Trigonal Co2ScO6 from first principles

Co2ScO6 was modelled from Co2BiO6 (P-31m) by replacing Bi by Sc.

The geometry is from r2SCAN (VASP, 520 eV cutoff) under symmetry constraints. Single-point runs followed with optB86b-vdW+SOC (VASP). Values from PBEsol (VASP) and the machine-learned potential PET-OMat-S follow a separate relaxation.

Computing times, on virtual CPUs of a shared Intel Xeon server
Method | k-points | One run
r2SCAN (VASP) | 7×7×7 | not given
r2SCAN (GPAW) | 7×7×7 | 3.1 min on 8 CPUs
PBEsol (VASP) | 7×7×7 | not given
optB86b-vdW+SOC (VASP) | 7×7×7 | not given
r2SCAN-L (VASP) | 7×7×7 | not given
HSE06 (VASP) | 4×4×4 | not given
PET-OMat-S | n/a | under 1 s on 1 CPU
PBEsol+DMFT (w2dynamics) | 10×12×12 | not given
One run is the wall time to compute the 9-atom cell from scratch, at fixed geometry with those k-points, plus any analysis of its bands, orbitals and charges, which differs between methods. DMFT's k-points and times are for primitive cells, which can have fewer atoms, and one run covers its bands and all the iterations of its loop.

r2SCAN often misses the gap of magnetic compounds like this one. The density of states is a broadened average over interpolated bands, and can be 20% or more from the value at the Fermi level itself. Bulk Co2ScO6 was computed with parallel spins. At its relaxed geometry under PBEsol, the lower of two antiparallel starts ends about 30 meV per magnetic atom higher, and no other order was tried.

The crystal is trigonal (P-31m). Its primitive cell in extended XYZ format, in Å:
9
Lattice="4.785 0 0 -2.3925 4.1439 0 0 0 4.477" pbc="T T T"
O 1.728 0 1.229
O 3.057 0 3.248
O -0.864 1.497 1.229
O -1.528 2.647 3.248
O 1.528 2.647 1.229
O 0.864 1.497 3.248
Co 0 2.763 2.238
Co 2.393 1.381 2.238
Sc 0 0 0

Property | Method and value
Formation energy (eV/atom) | r2SCAN gives −1.753, PBEsol gives −1.653
Spin moment per atom (μB) | r2SCAN gives 0.33, PBEsol gives 0.33, optB86b-vdW+SOC gives 0.33
Volume per atom (Å³) | r2SCAN gives 9.86, PBEsol gives 9.75, PET-OMat-S gives 10.12
Bulk modulus (GPa) | PET-OMat-S gives 162
Density of states at E_F (states/eV per atom) | r2SCAN gives 0.49, PBEsol gives 0.56, optB86b-vdW+SOC gives 0.57

It has no band gap in r2SCAN, and the states at the Fermi level are mainly Co d and O p. Dynamical mean-field theory (PBEsol+DMFT in w2dynamics; U = 8.1 eV and J = 0.88 eV on Co d; a static U of 8 eV on O p) describes the paramagnet at 600 K. Such results depend on U and J, and some true Mott insulators stay metals. The paramagnet is a metal whose quasiparticles are damped, so its mass enhancement is rough. It has a mass enhancement of 2.2 and unscreened d moments of up to 1.0 μB.

At 0 K, PET-OMat-S finds no imaginary vibration in a supercell of 72 atoms.